Relaxed structures: Si2CGe

A uniaxial stress strained Si2CGe along [001]. Positive strain is tensile. Indices refer to the conventional cell of the ordered crystal (Pm). The atoms and the rest of the lattice relaxed, so that the only stress is the imposed one.

Si2CGe (Pm), +0.8% uniaxial strain along [001], relaxed in PBEsol (VASP):
{"group": "Pm", "cell": {"a": 5.765, "b": 3.451, "c": 6.183, "beta": 90.23}, "sites": [["C", "1b", 0.0546, 0.5, 0.1421], ["C", "1b", 0.5717, 0.5, 0.8592], ["Ge", "1a", 0.4654, 0, 0.711], ["Ge", "1b", 0.4065, 0.5, 0.1418], ["Si", "1a", 0.0557, 0, 0.659], ["Si", "1a", 0.5716, 0, 0.3411], ["Si", "1a", 0.9698, 0, 0.2827], ["Si", "1b", 0.9046, 0.5, 0.863]]}

Si2CGe (Pm), +1.6% uniaxial strain along [001], relaxed in PBEsol (VASP):
{"group": "Pm", "cell": {"a": 5.76, "b": 3.438, "c": 6.232, "beta": 90.22}, "sites": [["C", "1b", 0.0544, 0.5, 0.1416], ["C", "1b", 0.5718, 0.5, 0.8595], ["Ge", "1a", 0.4654, 0, 0.7107], ["Ge", "1b", 0.407, 0.5, 0.1408], ["Si", "1a", 0.0554, 0, 0.6585], ["Si", "1a", 0.5713, 0, 0.342], ["Si", "1a", 0.9696, 0, 0.2832], ["Si", "1b", 0.9052, 0.5, 0.8637]]}

Si2CGe (Pm), +2.4% uniaxial strain along [001], relaxed in PBEsol (VASP):
{"group": "Pm", "cell": {"a": 5.754, "b": 3.424, "c": 6.281, "beta": 90.22}, "sites": [["C", "1b", 0.0542, 0.5, 0.1412], ["C", "1b", 0.5719, 0.5, 0.8598], ["Ge", "1a", 0.4654, 0, 0.7104], ["Ge", "1b", 0.4074, 0.5, 0.1395], ["Si", "1a", 0.0551, 0, 0.658], ["Si", "1a", 0.5709, 0, 0.3428], ["Si", "1a", 0.9694, 0, 0.2837], ["Si", "1b", 0.9057, 0.5, 0.8645]]}

Si2CGe (Pm), +2.4% uniaxial strain along [001], other dimensions held, relaxed in PBEsol (VASP):
{"group": "Pm", "cell": {"a": 5.768, "b": 3.461, "c": 6.281, "beta": 90.25}, "sites": [["C", "1b", 0.0543, 0.5, 0.1419], ["C", "1b", 0.5719, 0.5, 0.8592], ["Ge", "1a", 0.4657, 0, 0.7103], ["Ge", "1b", 0.4078, 0.5, 0.14], ["Si", "1a", 0.0548, 0, 0.6595], ["Si", "1a", 0.5702, 0, 0.3411], ["Si", "1a", 0.9695, 0, 0.2837], ["Si", "1b", 0.9058, 0.5, 0.8643]]}
